Relaxed structures: HfTiO4

The outermost plane of O on both faces of a (100) film of HfTiO4 was replaced by S or Se. The film has 24 atoms in its cell. They relaxed, at the in-plane lattice that an earlier step gave it.

A (100) film of HfTiO4, about 8 Å thick, relaxed in PBEsol (Quantum ESPRESSO):
24
Lattice="3.8848 0 0 0 10.0409 0 0 0 18.8169" pbc="T T F"
O 1.942 7.042 6.154
O 1.942 3.311 6.463
O 0 9.504 6.48
Hf 0 7.517 6.586
O 0 5.43 6.681
Ti 1.942 5.023 6.851
Ti 0 10.032 8.189
O 1.942 0.374 8.302
O 0 1.959 8.261
Hf 1.942 2.493 8.311
O 0 7.929 8.471
O 1.942 4.652 8.6
O 0 9.672 10.217
O 1.942 2.909 10.346
O 0 5.395 10.515
Hf 0 7.513 10.506
Ti 1.942 5.011 10.628
O 1.942 6.98 10.556
Ti 0 0.003 11.966
O 1.942 0.41 12.136
Hf 1.942 2.496 12.231
O 1.942 4.484 12.337
O 0 8.331 12.354
O 0 2.021 12.663

A (100) film of HfTiO4, about 8 Å thick, with S for the outermost O, relaxed in PBEsol (Quantum ESPRESSO):
24
Lattice="3.8848 0 0 0 10.0409 0 0 0 19.6001" pbc="T T F"
S 1.942 6.947 5.5
Hf 0 7.583 6.813
O 0 9.554 6.833
O 1.942 3.278 6.92
Ti 1.942 4.97 7.269
O 0 5.531 7.253
Ti 0 10.026 8.564
O 1.942 0.37 8.678
O 0 1.961 8.749
Hf 1.942 2.481 8.817
O 0 7.943 8.758
O 1.942 4.621 9.036
O 0 9.642 10.564
O 1.942 2.923 10.842
Hf 0 7.501 10.783
O 0 5.39 10.922
O 1.942 6.982 10.851
Ti 1.942 5.005 11.036
O 1.942 0.511 12.347
Ti 0 9.99 12.331
O 0 8.299 12.68
Hf 1.942 2.563 12.787
O 1.942 4.534 12.767
S 0 1.927 14.1

A (100) film of HfTiO4, about 8 Å thick, with Se for the outermost O, relaxed in PBEsol (Quantum ESPRESSO):
24
Lattice="3.8848 0 0 0 10.0409 0 0 0 19.6001" pbc="T T F"
Se 1.942 6.937 5.283
Hf 0 7.593 6.796
O 0 9.561 6.831
O 1.942 3.271 6.925
Ti 1.942 4.961 7.267
O 0 5.544 7.251
Ti 0 10.024 8.565
O 1.942 0.369 8.679
O 0 7.946 8.75
O 0 1.96 8.761
Hf 1.942 2.478 8.829
O 1.942 4.62 9.036
O 0 9.64 10.564
O 1.942 6.981 10.839
Hf 0 7.499 10.771
O 1.942 2.926 10.85
O 0 5.39 10.921
Ti 1.942 5.004 11.035
O 1.942 0.524 12.349
Ti 0 9.982 12.333
O 0 8.291 12.675
Hf 1.942 2.573 12.804
O 1.942 4.541 12.769
Se 0 1.916 14.317
